Computed properties of Rb2Mg2Br3I3 (P-6m2)

Rb2Mg2Br3I3 was modelled from Cs2Mg2Br3I3 (P-6m2; itself made from CsMgBr3 by substitution) by replacing Cs by Rb.

Method
Structure relaxed by PBEsol in the program VASP. Also run on that structure: the hybrid PBE0@PBE (GPAW). Relaxed separately: the machine-learned potential PET-OMat-S.

Computing times, on virtual CPUs of a shared server
Method | k-points | One run
PBEsol (VASP) | 4×4×4 | not given
r2SCAN (GPAW) | 4×4×4 | 5.8 min on 4 CPUs
PBE0@PBE (GPAW) | 2×2×2 | 80 s on 2 CPUs
PET-OMat-S | n/a | under 1 s on 1 CPU
One run is the wall time to compute the 10-atom cell from scratch, at fixed geometry with those k-points, plus any analysis of its bands, orbitals and charges, which differs between methods.

A machine-learned potential finds that this structure, once disturbed, distorts and gains at least 7 meV per atom. Spin-orbit coupling is left out of the properties listed below, though the crystal holds I. The formation energy's elemental references include the Br2 molecule and the I2 molecule.

Structure
The crystal is hexagonal (P-6m2). Its primitive cell in POSCAR format:
Rb2Mg2Br3I3
1.0
7.8419 0 0
-3.9209 6.7913 0
0 0 6.7011
Mg Br I Rb
2 3 3 2
Direct
0 0 0.2389
0 0 0.7611
0.6869 0.8434 0
0.1566 0.8434 0
0.1566 0.3131 0
0.8311 0.1689 0.5
0.3377 0.1689 0.5
0.8311 0.6623 0.5
0.6667 0.3333 0
0.3333 0.6667 0.5

Properties
Property | Method and value
Band gap (eV) | PBEsol gives 3.25, PBE0@PBE gives 5.09
Formation energy (eV/atom) | PBEsol gives −1.572, PET-OMat-S gives −1.538
Volume per atom (Å³) | PBEsol gives 35.69, PET-OMat-S gives 38.66
Harmonic-mean electron mass (m_e) | PBEsol gives 0.287

In PBEsol the gap is direct; the valence edge is mainly I p; the conduction edge is mainly I s, Br s and Mg s. RPBE in the program GPAW disagrees on the volume per atom, giving 42.37 Å³. Local-orbital BLYP+D3 in the program SIESTA disagrees on the formation energy, giving −2.014 eV/atom.

Stability
At 0 K, PBEsol finds almost no stiffness against one strain, though local-orbital BLYP+D3 in the program SIESTA finds no imaginary vibration at the zone centre.